Relaxed structures: GaP

In GaP, every Ga atom was replaced by Sc or Ti. Each began in the structure of GaP, and the atoms and the lattice relaxed within its symmetry.

GaP (Fm-3m), relaxed in GAM (VASP):
{"group": "Fm-3m", "cell": {"a": 5.15}, "sites": [["Ga", "4a", 0, 0, 0], ["P", "4b", 0, 0, 0.5]]}

GaP (Fm-3m), relaxed in TPSS (VASP):
{"group": "Fm-3m", "cell": {"a": 5.134}, "sites": [["Ga", "4a", 0, 0, 0], ["P", "4b", 0, 0, 0.5]]}

GaP (Fm-3m), relaxed in HSE12s (VASP):
{"group": "Fm-3m", "cell": {"a": 5.105}, "sites": [["Ga", "4a", 0, 0, 0], ["P", "4b", 0, 0, 0.5]]}

GaP (Fm-3m), relaxed in WC (SIESTA):
{"group": "Fm-3m", "cell": {"a": 5.121}, "sites": [["Ga", "4a", 0, 0, 0], ["P", "4b", 0, 0, 0.5]]}

ScP (Fm-3m), relaxed in GAM (VASP):
{"group": "Fm-3m", "cell": {"a": 5.289}, "sites": [["P", "4b", 0, 0, 0.5], ["Sc", "4a", 0, 0, 0]]}

ScP (Fm-3m), relaxed in TPSS (VASP):
{"group": "Fm-3m", "cell": {"a": 5.313}, "sites": [["P", "4b", 0, 0, 0.5], ["Sc", "4a", 0, 0, 0]]}

ScP (Fm-3m), relaxed in HSE12s (VASP):
{"group": "Fm-3m", "cell": {"a": 5.314}, "sites": [["P", "4b", 0, 0, 0.5], ["Sc", "4a", 0, 0, 0]]}

ScP (Fm-3m), relaxed in WC (SIESTA):
{"group": "Fm-3m", "cell": {"a": 5.259}, "sites": [["P", "4b", 0, 0, 0.5], ["Sc", "4a", 0, 0, 0]]}

TiP (Fm-3m), relaxed in GAM (VASP):
{"group": "Fm-3m", "cell": {"a": 4.893}, "sites": [["P", "4b", 0, 0, 0.5], ["Ti", "4a", 0, 0, 0]]}

TiP (Fm-3m), relaxed in TPSS (VASP):
{"group": "Fm-3m", "cell": {"a": 4.976}, "sites": [["P", "4b", 0, 0, 0.5], ["Ti", "4a", 0, 0, 0]]}

TiP (Fm-3m), relaxed in HSE12s (VASP):
{"group": "Fm-3m", "cell": {"a": 4.93}, "sites": [["P", "4b", 0, 0, 0.5], ["Ti", "4a", 0, 0, 0]]}

TiP (Fm-3m), relaxed in WC (SIESTA):
{"group": "Fm-3m", "cell": {"a": 4.941}, "sites": [["P", "4b", 0, 0, 0.5], ["Ti", "4a", 0, 0, 0]]}

ScP (Fm-3m), held on the lattice of GaP, relaxed in r2SCAN (VASP):
{"group": "Fm-3m", "cell": {"a": 5.115}, "sites": [["P", "4b", 0, 0, 0.5], ["Sc", "4a", 0, 0, 0]]}

ScP (Fm-3m), held on the lattice of GaP, relaxed in PBEsol (VASP):
{"group": "Fm-3m", "cell": {"a": 5.087}, "sites": [["P", "4b", 0, 0, 0.5], ["Sc", "4a", 0, 0, 0]]}

ScP (Fm-3m), held on the lattice of GaP, relaxed in GAM (VASP):
{"group": "Fm-3m", "cell": {"a": 5.15}, "sites": [["P", "4b", 0, 0, 0.5], ["Sc", "4a", 0, 0, 0]]}

ScP (Fm-3m), held on the lattice of GaP, relaxed in TPSS (VASP):
{"group": "Fm-3m", "cell": {"a": 5.133}, "sites": [["P", "4b", 0, 0, 0.5], ["Sc", "4a", 0, 0, 0]]}

ScP (Fm-3m), held on the lattice of GaP, relaxed in HSE06 (VASP):
{"group": "Fm-3m", "cell": {"a": 5.111}, "sites": [["P", "4b", 0, 0, 0.5], ["Sc", "4a", 0, 0, 0]]}

ScP (Fm-3m), held on the lattice of GaP, relaxed in HSE12s (VASP):
{"group": "Fm-3m", "cell": {"a": 5.105}, "sites": [["P", "4b", 0, 0, 0.5], ["Sc", "4a", 0, 0, 0]]}

ScP (Fm-3m), held on the lattice of GaP, relaxed in WC (SIESTA):
{"group": "Fm-3m", "cell": {"a": 5.121}, "sites": [["P", "4b", 0, 0, 0.5], ["Sc", "4a", 0, 0, 0]]}
